Computed properties of Sc8CS4 (R-3m)

The starting structure is a calculated one from the Alexandria database (agm006065845).

r2SCAN: meta-GGA DFT (our DFT code), gave the structure
PBEsol: plane-wave DFT (our DFT code), relaxed for itself
MACE-MPA-0: machine-learned potential, relaxed for itself
HSE06: hybrid DFT (our DFT code), relaxed for itself

Computing times, on virtual CPUs of a shared AMD EPYC server
Method | k-points | One run
r2SCAN (our DFT code) | 6×6×6 | 75 s on 1 CPU
r2SCAN (VASP) | 6×6×6 | not given
PBEsol (our DFT code) | 6×6×6 | 44 s on 1 CPU
r2SCAN (our DFT code, second run) | 6×6×6 | 57 s on 1 CPU
TM (VASP) | 6×6×6 | not given
HSE06 (our DFT code) | 6×6×6 | 59 s on 8 CPUs
HSE12s (our DFT code) | 6×6×6 | 48 s on 8 CPUs
MACE-MPA-0 | n/a | under 1 s on 1 CPU
One run is the wall time to compute the 13-atom cell from scratch, at fixed geometry with those k-points, plus any analysis of its bands, orbitals and charges, which differs between methods.

The formation energy's elemental references include diamond-cubic C and the S8 molecule. HSE06 tends to make a metal's bands too wide and its moments too large, so a GGA is often nearer to measurement. The density of states is a broadened average over interpolated bands, and can be 20% or more from the value at the Fermi level itself. The k-mesh alone can make changes of about 3% in the density of states, so its trend here is hardly resolved.

The crystal is trigonal (R-3m). Its primitive cell in POSCAR format:
Sc8CS4
1.0
3.5282 2.037 5.7368
-3.5282 2.037 5.7368
0 -4.074 5.7368
C S Sc
1 4 8
Direct
0 0 0
0.5 0.5 0.5
0 0 0.5
0.5 0 0
0 0.5 0
0.2523 0.2523 0.2523
0.7477 0.7477 0.7477
0.2312 0.76 0.2312
0.7688 0.24 0.7688
0.2312 0.2312 0.76
0.7688 0.7688 0.24
0.76 0.2312 0.2312
0.24 0.7688 0.7688

Property | r2SCAN | PBEsol | MACE-MPA-0 | HSE06
Formation energy (eV/atom) | −1.490 | −1.389 | −1.276 | −1.432
Bulk modulus (GPa) | n/a | 89 | 72 | 89
Density of states within 0.4 eV of E_F (states/eV per atom) | 0.54 | 0.55 | n/a | 0.41
Shear modulus (GPa) | n/a | 54 | 43 | 54

At 0 K, PBEsol finds no imaginary vibration at the zone centre.